Relaxed structures: Ru2PtCuAl2

In Ru2PtCuAl2, one Pt atom in 4 was replaced by Zn, Pd or Ag. All runs used one cell of 24 atoms, in which the atoms and the lattice relaxed.

Ru2PtCuAl2 (P4/mmm), relaxed in r2SCAN (our DFT code):
{"group": "P4/mmm", "cell": {"a": 3.015, "c": 8.827}, "sites": [["Al", "2g", 0, 0, 0.1825], ["Cu", "1b", 0, 0, 0.5], ["Pt", "1c", 0.5, 0.5, 0], ["Ru", "2h", 0.5, 0.5, 0.3368]]}

Ru2PtCuAl2 (P4/mmm), relaxed in PBEsol (our DFT code):
{"group": "P4/mmm", "cell": {"a": 3.009, "c": 8.794}, "sites": [["Al", "2g", 0, 0, 0.1824], ["Cu", "1b", 0, 0, 0.5], ["Pt", "1c", 0.5, 0.5, 0], ["Ru", "2h", 0.5, 0.5, 0.3376]]}

Ru2PtCuAl2 (P4/mmm), relaxed in MS-PBEl (VASP):
{"group": "P4/mmm", "cell": {"a": 3.018, "c": 8.799}, "sites": [["Al", "2g", 0, 0, 0.1811], ["Cu", "1b", 0, 0, 0.5], ["Pt", "1c", 0.5, 0.5, 0], ["Ru", "2h", 0.5, 0.5, 0.3375]]}

Ru2PtCuAl2 (P4/mmm), relaxed in r2SCAN+SOC (our DFT code):
{"group": "P4/mmm", "cell": {"a": 3.014, "c": 8.825}, "sites": [["Al", "2g", 0, 0, 0.1822], ["Cu", "1b", 0, 0, 0.5], ["Pt", "1c", 0.5, 0.5, 0], ["Ru", "2h", 0.5, 0.5, 0.3366]]}

Ru2PtCuAl2 (P4/mmm), relaxed in HSE06 (our DFT code):
{"group": "P4/mmm", "cell": {"a": 3.017, "c": 8.79}, "sites": [["Al", "2g", 0, 0, 0.1856], ["Cu", "1b", 0, 0, 0.5], ["Pt", "1c", 0.5, 0.5, 0], ["Ru", "2h", 0.5, 0.5, 0.3354]]}

Zn substituting for Pt in Ru2PtCuAl2 (P4/mmm), 1 in 4, relaxed in r2SCAN (our DFT code):
{"group": "I4/mmm", "cell": {"a": 6.095, "c": 17.388}, "sites": [["Al", "16m", 0.2431, 0.2431, 0.0925], ["Cu", "8f", 0.25, 0.25, 0.25], ["Pt", "2a", 0, 0, 0], ["Pt", "4c", 0, 0.5, 0], ["Ru", "4e", 0, 0, 0.1708], ["Ru", "4e", 0, 0, 0.3415], ["Ru", "8g", 0, 0.5, 0.1693], ["Zn", "2b", 0, 0, 0.5]]}

Zn substituting for Pt in Ru2PtCuAl2 (P4/mmm), 1 in 4, relaxed in PBEsol (our DFT code):
{"group": "I4/mmm", "cell": {"a": 6.077, "c": 17.334}, "sites": [["Al", "16m", 0.2438, 0.2438, 0.4076], ["Cu", "8f", 0.25, 0.25, 0.25], ["Pt", "2b", 0, 0, 0.5], ["Pt", "4c", 0, 0.5, 0], ["Ru", "4e", 0, 0, 0.1603], ["Ru", "4e", 0, 0, 0.3288], ["Ru", "8g", 0, 0.5, 0.1694], ["Zn", "2a", 0, 0, 0]]}

Zn substituting for Pt in Ru2PtCuAl2 (P4/mmm), 1 in 4, relaxed in MS-PBEl (VASP):
{"group": "I4/mmm", "cell": {"a": 6.097, "c": 17.363}, "sites": [["Al", "16m", 0.2438, 0.2438, 0.0919], ["Cu", "8f", 0.25, 0.25, 0.25], ["Pt", "2a", 0, 0, 0], ["Pt", "4c", 0, 0.5, 0], ["Ru", "4e", 0, 0, 0.1709], ["Ru", "4e", 0, 0, 0.3393], ["Ru", "8g", 0, 0.5, 0.1693], ["Zn", "2b", 0, 0, 0.5]]}

Zn substituting for Pt in Ru2PtCuAl2 (P4/mmm), 1 in 4, relaxed in r2SCAN+SOC (our DFT code):
{"group": "I4/mmm", "cell": {"a": 6.092, "c": 17.385}, "sites": [["Al", "16m", 0.2433, 0.2433, 0.0923], ["Cu", "8f", 0.25, 0.25, 0.25], ["Pt", "2a", 0, 0, 0], ["Pt", "4c", 0, 0.5, 0], ["Ru", "4e", 0, 0, 0.1706], ["Ru", "4e", 0, 0, 0.3413], ["Ru", "8g", 0, 0.5, 0.1692], ["Zn", "2b", 0, 0, 0.5]]}

Zn substituting for Pt in Ru2PtCuAl2 (P4/mmm), 1 in 4, relaxed in HSE06 (our DFT code):
{"group": "I4/mmm", "cell": {"a": 6.11, "c": 17.368}, "sites": [["Al", "16m", 0.241, 0.241, 0.0949], ["Cu", "8f", 0.25, 0.25, 0.25], ["Pt", "2a", 0, 0, 0], ["Pt", "4c", 0, 0.5, 0], ["Ru", "4e", 0, 0, 0.1684], ["Ru", "4e", 0, 0, 0.3463], ["Ru", "8g", 0, 0.5, 0.1697], ["Zn", "2b", 0, 0, 0.5]]}

Pd substituting for Pt in Ru2PtCuAl2 (P4/mmm), 1 in 4, relaxed in r2SCAN (our DFT code):
{"group": "I4/mmm", "cell": {"a": 6.029, "c": 17.659}, "sites": [["Al", "16m", 0.2496, 0.2496, 0.0912], ["Cu", "8f", 0.25, 0.25, 0.25], ["Pd", "2b", 0, 0, 0.5], ["Pt", "2a", 0, 0, 0], ["Pt", "4c", 0, 0.5, 0], ["Ru", "4e", 0, 0, 0.1686], ["Ru", "4e", 0, 0, 0.3314], ["Ru", "8g", 0, 0.5, 0.1683]]}

Pd substituting for Pt in Ru2PtCuAl2 (P4/mmm), 1 in 4, relaxed in PBEsol (our DFT code):
{"group": "I4/mmm", "cell": {"a": 6.014, "c": 17.597}, "sites": [["Al", "16m", 0.2498, 0.2498, 0.091], ["Cu", "8f", 0.25, 0.25, 0.25], ["Pd", "2b", 0, 0, 0.5], ["Pt", "2a", 0, 0, 0], ["Pt", "4c", 0, 0.5, 0], ["Ru", "4e", 0, 0, 0.1688], ["Ru", "4e", 0, 0, 0.331], ["Ru", "8g", 0, 0.5, 0.1686]]}

Pd substituting for Pt in Ru2PtCuAl2 (P4/mmm), 1 in 4, relaxed in MS-PBEl (VASP):
{"group": "I4/mmm", "cell": {"a": 6.035, "c": 17.606}, "sites": [["Al", "16m", 0.2496, 0.2496, 0.4095], ["Cu", "8f", 0.25, 0.25, 0.25], ["Pd", "2a", 0, 0, 0], ["Pt", "2b", 0, 0, 0.5], ["Pt", "4c", 0, 0.5, 0], ["Ru", "4e", 0, 0, 0.1691], ["Ru", "4e", 0, 0, 0.3311], ["Ru", "8g", 0, 0.5, 0.1686]]}

Pd substituting for Pt in Ru2PtCuAl2 (P4/mmm), 1 in 4, relaxed in r2SCAN+SOC (our DFT code):
{"group": "I4/mmm", "cell": {"a": 6.027, "c": 17.658}, "sites": [["Al", "16m", 0.2496, 0.2496, 0.0911], ["Cu", "8f", 0.25, 0.25, 0.25], ["Pd", "2b", 0, 0, 0.5], ["Pt", "2a", 0, 0, 0], ["Pt", "4c", 0, 0.5, 0], ["Ru", "4e", 0, 0, 0.1684], ["Ru", "4e", 0, 0, 0.3315], ["Ru", "8g", 0, 0.5, 0.1682]]}

Pd substituting for Pt in Ru2PtCuAl2 (P4/mmm), 1 in 4, relaxed in HSE06 (our DFT code):
{"group": "I4/mmm", "cell": {"a": 6.036, "c": 17.581}, "sites": [["Al", "16m", 0.2493, 0.2493, 0.0929], ["Cu", "8f", 0.25, 0.25, 0.25], ["Pd", "2b", 0, 0, 0.5], ["Pt", "2a", 0, 0, 0], ["Pt", "4c", 0, 0.5, 0], ["Ru", "4e", 0, 0, 0.1682], ["Ru", "4e", 0, 0, 0.3316], ["Ru", "8g", 0, 0.5, 0.167]]}

Ag substituting for Pt in Ru2PtCuAl2 (P4/mmm), 1 in 4, relaxed in r2SCAN (our DFT code):
{"group": "I4/mmm", "cell": {"a": 6.068, "c": 17.61}, "sites": [["Ag", "2a", 0, 0, 0], ["Al", "16m", 0.2448, 0.2448, 0.4071], ["Cu", "8f", 0.25, 0.25, 0.25], ["Pt", "2b", 0, 0, 0.5], ["Pt", "4c", 0, 0.5, 0], ["Ru", "4e", 0, 0, 0.1663], ["Ru", "4e", 0, 0, 0.3297], ["Ru", "8g", 0, 0.5, 0.1687]]}

Ag substituting for Pt in Ru2PtCuAl2 (P4/mmm), 1 in 4, relaxed in PBEsol (our DFT code):
{"group": "I4/mmm", "cell": {"a": 6.052, "c": 17.548}, "sites": [["Ag", "2b", 0, 0, 0.5], ["Al", "16m", 0.2454, 0.2454, 0.0926], ["Cu", "8f", 0.25, 0.25, 0.25], ["Pt", "2a", 0, 0, 0], ["Pt", "4c", 0, 0.5, 0], ["Ru", "4e", 0, 0, 0.1705], ["Ru", "4e", 0, 0, 0.3331], ["Ru", "8g", 0, 0.5, 0.169]]}

Ag substituting for Pt in Ru2PtCuAl2 (P4/mmm), 1 in 4, relaxed in MS-PBEl (VASP):
{"group": "I4/mmm", "cell": {"a": 6.074, "c": 17.554}, "sites": [["Ag", "2b", 0, 0, 0.5], ["Al", "16m", 0.2453, 0.2453, 0.092], ["Cu", "8f", 0.25, 0.25, 0.25], ["Pt", "2a", 0, 0, 0], ["Pt", "4c", 0, 0.5, 0], ["Ru", "4e", 0, 0, 0.1704], ["Ru", "4e", 0, 0, 0.3329], ["Ru", "8g", 0, 0.5, 0.1689]]}

Ag substituting for Pt in Ru2PtCuAl2 (P4/mmm), 1 in 4, relaxed in r2SCAN+SOC (our DFT code):
{"group": "I4/mmm", "cell": {"a": 6.067, "c": 17.602}, "sites": [["Ag", "2b", 0, 0, 0.5], ["Al", "16m", 0.2449, 0.2449, 0.0928], ["Cu", "8f", 0.25, 0.25, 0.25], ["Pt", "2a", 0, 0, 0], ["Pt", "4c", 0, 0.5, 0], ["Ru", "4e", 0, 0, 0.1702], ["Ru", "4e", 0, 0, 0.3336], ["Ru", "8g", 0, 0.5, 0.1686]]}

Ag substituting for Pt in Ru2PtCuAl2 (P4/mmm), 1 in 4, relaxed in HSE06 (our DFT code):
{"group": "I4/mmm", "cell": {"a": 6.08, "c": 17.553}, "sites": [["Ag", "2a", 0, 0, 0], ["Al", "16m", 0.2444, 0.2444, 0.4046], ["Cu", "8f", 0.25, 0.25, 0.25], ["Pt", "2b", 0, 0, 0.5], ["Pt", "4c", 0, 0.5, 0], ["Ru", "4e", 0, 0, 0.1639], ["Ru", "4e", 0, 0, 0.3309], ["Ru", "8g", 0, 0.5, 0.1684]]}
